Computed properties of Pt6InSi (P4/mmm)

This crystal was built from Pt6InAl (P4/mmm) by replacing Al by Si.

Method
Our DFT code relaxed the cell in r2SCAN, with our DFT code's soft PAW datasets, plane waves to 500 eV, Gaussian smearing of 0.1 eV. A copy was also relaxed with the hybrid HSE06 (our DFT code) and PBEsol (our DFT code).

Computing times, on virtual CPUs of a shared AMD EPYC server
Method | k-points | One run
r2SCAN (our DFT code) | 9×9×5 | 38 s on 1 CPU
r2SCAN (VASP) | 9×9×5 | not given
PBEsol (our DFT code) | 9×9×5 | 35 s on 1 CPU
MVS (VASP) | 9×9×5 | not given
r2SCAN+rVV10 (VASP) | 9×9×5 | not given
HISS+SOC (our DFT code) | 7×7×4 | 1.7 min on 16 CPUs
HSE06 (our DFT code) | 7×7×4 | 55 s on 4 CPUs
One run is the wall time to compute the 8-atom cell from scratch, at fixed geometry with those k-points, plus any analysis of its bands, orbitals and charges, which differs between methods.

A machine-learned potential finds that this structure, once disturbed, distorts and gains at least 38 meV per atom. HSE06 tends to make a metal's bands too wide and its moments too large, so a GGA is often nearer to measurement. The density of states is a broadened average over interpolated bands, and can be 20% or more from the value at the Fermi level itself.

Structure
{"space_group": "P4/mmm (No. 123)", "abc_angstrom": [3.953, 3.953, 7.866], "angles": [90, 90, 90], "sites": [["Si", "1d", 0.5, 0.5, 0.5], ["In", "1c", 0.5, 0.5, 0], ["Pt", "1a", 0, 0, 0], ["Pt", "1b", 0, 0, 0.5], ["Pt", "4i", 0, 0.5, 0.2645]]}

Stability
At 0 K, PBEsol finds it unstable, with imaginary vibration at the zone centre (down to 29i cm⁻¹).

Properties
Property | Method and value
Formation energy (eV/atom) | r2SCAN gives −0.397, HSE06 gives −0.510, PBEsol gives −0.399
Volume per atom (Å³) | r2SCAN gives 15.36, HSE06 gives 15.25, PBEsol gives 15.15
Bulk modulus (GPa) | HSE06 gives 237, PBEsol gives 244
Density of states at E_F (states/eV per atom) | r2SCAN gives 0.49, HSE06 gives 0.38, PBEsol gives 0.50
Shear modulus (GPa) | HSE06 gives 63, PBEsol gives 69

It has no band gap in r2SCAN, and the states at the Fermi level are mainly Pt d. It has none in HISS+SOC or HSE06 either. The machine-learned potential SevenNet-0 disagrees on the shear modulus, giving 29 GPa.